Hexagonal ZrMoCS from first principles

The starting structure is that of Nb2SC (P6_3/mmc), with Nb replaced by equal parts of Zr and Mo in one ordered arrangement.

How was it computed?
Structure relaxed by PBEsol in the program VASP. Relaxed separately: the machine-learned potential PET-OMAD-S.

Computing times, on virtual CPUs of a shared server
Method | k-points | One run
PBEsol (VASP) | 13×13×3 | not given
TPSS (Quantum ESPRESSO) | 13×13×3 | 4.5 min on 8 CPUs
PET-OMAD-S | n/a | under 1 s on 1 CPU
One run is the wall time to compute the 8-atom cell from scratch, at fixed geometry with those k-points, plus any analysis of its bands, orbitals and charges, which differs between methods.

The density of states is a broadened average over interpolated bands, and can be 20% or more from the value at the Fermi level itself. The formation energy's elemental references include diamond-cubic C and the S8 molecule.

Where are the atoms?
The crystal is hexagonal (P-6m2). Its primitive cell in extended XYZ format, in Å:
8
Lattice="3.3087 0 0 -1.6544 2.8654 0 0 0 11.5854" pbc="T T T"
C 0 0 8.511
C 0 0 3.075
S 0 1.91 5.793
S 1.654 0.955 0
Zr 0 1.91 1.829
Zr 0 1.91 9.757
Mo 1.654 0.955 7.541
Mo 1.654 0.955 4.045

What does the calculation predict?
Method | Formation energy (eV/atom) | Bulk modulus (GPa) | Density of states within 0.4 eV of E_F (states/eV per atom)
PBEsol | −0.887 | n/a | 0.50
PET-OMAD-S | −0.894 | 185 | n/a

What is known of its stability?
At 0 K, PET-OMAD-S finds no imaginary vibration in a supercell of 32 atoms.